Relaxed structures: B3N2P

In B3N2P, every B atom was replaced by Al or Ga. Each began in the structure of B3N2P, and the atoms and the lattice relaxed within its symmetry.

Ga3N2P (Imm2), relaxed in PBE (VASP):
{"group": "Imm2", "cell": {"a": 3.438, "b": 10.356, "c": 4.848}, "sites": [["Ga", "2a", 0, 0, 0.0593], ["Ga", "4d", 0, 0.3139, 0.973], ["N", "4d", 0, 0.172, 0.249], ["P", "2b", 0, 0.5, 0.2468]]}
